Crystal record: K3Sc2AlSb3H3 (R3)

K3Sc2AlSb3H3 was derived from RbGaSbH (P3m1) by replacing Ga by Sc, then replacing 33.3% of the Sc by Al in an ordered pattern, then replacing Rb by K.

Structure relaxed by r2SCAN in our DFT code. Relaxed separately: the hybrid HSE06 (our DFT code) and PBEsol (our DFT code).

Computing times, on virtual CPUs of a shared AMD EPYC server
Method | k-points | One run
r2SCAN (our DFT code) | 4×4×4 | 60 s on 1 CPU
PBEsol (our DFT code) | 4×4×4 | 36 s on 1 CPU
r2SCAN+SOC (our DFT code) | 4×4×4 | 49 s on 2 CPUs
MS1 (VASP) | 4×4×4 | not given
HSE06 (our DFT code) | 3×3×3 | 64 s on 2 CPUs
HISS+SOC (our DFT code) | 3×3×3 | 3 min on 6 CPUs
One run is the wall time to compute the 12-atom cell from scratch, at fixed geometry with those k-points, plus any analysis of its bands, orbitals and charges, which differs between methods. Semilocal runs correct the energies, forces and stresses of HSE06 (our DFT code) and HISS+SOC (our DFT code) for a coarse k-mesh, and a single run's time leaves them out.

Spin-orbit coupling is left out of the properties listed below, though the crystal holds Sb. The HSE06 k-mesh is coarse, which can put its gap about 0.05 eV off.

The crystal is trigonal (R3). Its primitive cell in fractional coordinates:
a, b, c = 7.637, 7.637, 7.637 Å; α, β, γ = 63.32°, 63.32°, 63.32°
H 0.2794 0.9461 0.6127
H 0.6241 0.2907 0.9574
H 0.9549 0.6215 0.2882
Al 0.1888 0.8555 0.5222
Sc 0.5198 0.1864 0.8531
Sc 0.8508 0.5175 0.1841
K 0.0051 0.0007 0.0033
K 0.334 0.3366 0.3384
K 0.67 0.6717 0.6673
Sb 0.8255 0.1318 0.4804
Sb 0.1471 0.4922 0.7984
Sb 0.4651 0.8138 0.1588

At 0 K, r2SCAN finds no imaginary vibration at the zone centre.

Property | Method and value
Band gap (eV) | r2SCAN gives 1.80, HSE06 gives 2.21, PBEsol gives 1.50
Formation energy (eV/atom) | r2SCAN gives −0.547, HSE06 gives −0.507, PBEsol gives −0.388
Volume per atom (Å³) | r2SCAN gives 28.18, HSE06 gives 28.52, PBEsol gives 27.29
Mean static permittivity | r2SCAN gives 10.2, PBEsol gives 11.3
Bulk modulus (GPa) | HSE06 gives 22, PBEsol gives 21
Harmonic-mean electron mass (m_e) | HSE06 gives 0.967, PBEsol gives 1.009

In r2SCAN the valence edge is mainly Sb p; the conduction edge is mainly Sc d.